Monoclinic SnGe3Se3Te from first principles

The starting structure is that of GeSe (Pnma), with 1/4 of the Ge replaced by Sn and 1/4 of the Se replaced by Te in one ordered arrangement.

How was it computed?
Structure relaxed by rVV10 in our DFT code. Also run on that structure: the hybrid HSE06@PBE (GPAW) and GLLB-SC (GPAW).

Computing times, on virtual CPUs of a shared Intel Xeon (Granite Rapids) server
Method | k-points | One run
rVV10 (our DFT code) | 8×9×3 | not given
GLLB-SC (GPAW) | 8×9×3 | 3.6 min on 2 CPUs
HSE06@PBE (GPAW) | 5×5×2 | 5.3 min on 2 CPUs
One run is the wall time to compute the 8-atom cell from scratch, at fixed geometry with those k-points, plus any analysis of its bands, orbitals and charges, which differs between methods.

The HSE06@PBE k-mesh misses a band edge, which was reached by a step of 0.12 eV along the rVV10 bands. Spin-orbit coupling is left out of the properties listed below, though the crystal holds Te. In rVV10, the conduction edge lies off the points of symmetry and was only roughly located, which at times puts the electron mass 10% or more off. In rVV10, the valence edge lies off the points of symmetry and was only roughly located, which at times puts the hole mass 10% or more off. The geometry comes from the rVV10 functional, which tends to make lattice constants too large, by up to about 3%.

Where are the atoms?
data_SnGe3Se3Te
_symmetry_space_group_name_H-M 'Pm'
_symmetry_Int_Tables_number 6
_cell_length_a 4.557
_cell_length_b 4.109
_cell_length_c 11.651
_cell_angle_alpha 90
_cell_angle_beta 91.08
_cell_angle_gamma 90
loop_
_atom_site_label
_atom_site_fract_x
_atom_site_fract_y
_atom_site_fract_z
Ge1 0.8573 0.5 0.1349
Ge2 0.0994 0 0.8656
Ge3 0.3744 0 0.3696
Se1 0.4824 0 0.1525
Se2 0.041 0 0.6438
Se3 0.9993 0.5 0.356
Sn1 0.6233 0.5 0.6091
Te1 0.523 0.5 0.8684

Sn has 5 Se at 2.82 to 3.44 and 1 Te at 3.06 Å.

What does the calculation predict?
Property | Method and value
Band gap (eV) | rVV10 gives 0.37, HSE06@PBE gives 0.73, GLLB-SC gives 0.80
Formation energy (eV/atom) | rVV10 gives −0.258
Volume per atom (Å³) | rVV10 gives 27.27
Harmonic-mean electron mass (m_e) | rVV10 gives 0.272, GLLB-SC gives 0.296
Harmonic-mean hole mass (m_e) | rVV10 gives 0.35, GLLB-SC gives 0.41

In rVV10 the gap is indirect; the valence edge is mainly Te p and Se p.